Computed properties of VGe2I6 (C2/m)

VGe2I6 was modelled from VSn2I6 (C2/m) by replacing Sn by Ge.

Structure relaxed by r2SCAN+rVV10 in our DFT code. Also run on that structure: the hybrid HSE06 (our DFT code). Relaxed separately: rVV10 (our DFT code).

Computing times, on virtual CPUs of a shared AMD EPYC server
Method | k-points | One run
r2SCAN+rVV10 (our DFT code) | 6×6×3 | 97 s on 2 CPUs
rVV10 (our DFT code) | 6×6×3 | 70 s on 2 CPUs
r2SCAN (VASP) | 6×6×3 | not given
HSE06 (our DFT code) | 3×3×1 | 51 s on 2 CPUs
LC-ωPBE (our DFT code) | 3×3×1 | 65 s on 2 CPUs
PBEsol+DMFT (w2dynamics) | 8×8×4 | not given
One run is the wall time to compute the 9-atom cell from scratch, at fixed geometry with those k-points, plus any analysis of its bands, orbitals and charges, which differs between methods. DMFT's k-points and times are for primitive cells, which can have fewer atoms, and one run covers its bands and all the iterations of its loop.

Spin-orbit coupling is left out of the properties listed below, though the crystal holds I. The formation energy's elemental references include the I2 molecule. Bulk VGe2I6 was computed with parallel spins. At its relaxed geometry under rVV10, the lower of two antiparallel starts ends within 15 meV per magnetic atom, so the true order is left open.

The crystal is monoclinic (C2/m). Its primitive cell in extended XYZ format, in Å:
9
Lattice="0 -4.1684 0 -7.7543 2.0842 -0.0689 2.7317 0 -9.5741" pbc="T T T"
V 0 0 0
Ge -1.69 -2.084 -3.218
Ge -3.333 0 -6.425
I -5.437 -2.084 -6.817
I 0.414 0 -2.826
I -1.207 -2.084 -6.182
I -3.816 0 -3.461
I -1.957 -2.084 -0.251
I -3.066 0 -9.392

Band gap (eV): r2SCAN+rVV10 gives 1.63, HSE06 gives 2.44, rVV10 gives 0.92
Formation energy (eV/atom): r2SCAN+rVV10 gives −0.756, rVV10 gives −0.742
Spin moment per atom (μB): r2SCAN+rVV10 gives 0.33, HSE06 gives 0.33, rVV10 gives 0.33
Volume per atom (Å³): r2SCAN+rVV10 gives 34.47, rVV10 gives 35.18

In r2SCAN+rVV10 the valence edge is mainly V d and I p; the conduction edge is mainly Ge p. LC-ωPBE typically makes a semiconductor's gap 4.5 eV too wide. The hybrid LC-ωPBE in our DFT code disagrees on the band gap, giving 6.31 eV. Dynamical mean-field theory (PBEsol+DMFT in w2dynamics; U = 5.8 eV and J = 0.64 eV on V d; a static U of 3 eV on I p) describes the paramagnet at 600 K. Such results depend on U and J, and a gap is typically 0.6 eV off. The paramagnet is an insulator, whose states are 74% V d just below the gap and 26% just above. It has a gap of about 2.1 eV and unscreened d moments of up to 3.0 μB.

At 0 K, r2SCAN+rVV10 finds no imaginary vibration at the zone centre.